Relaxed structures: SnS2

In SnS2, every Sn atom was replaced by Ti, V, Zr or Hf. Each began in the structure of SnS2, and the atoms and the lattice relaxed within its symmetry.

TiS2 (P-3m1), held on the lattice of SnS2, relaxed in PBE+D3(BJ):
{"group": "P-3m1", "cell": {"a": 3.669, "c": 5.806}, "sites": [["S", "2d", "1/3", "2/3", 0.2249], ["Ti", "1a", 0, 0, 0]]}
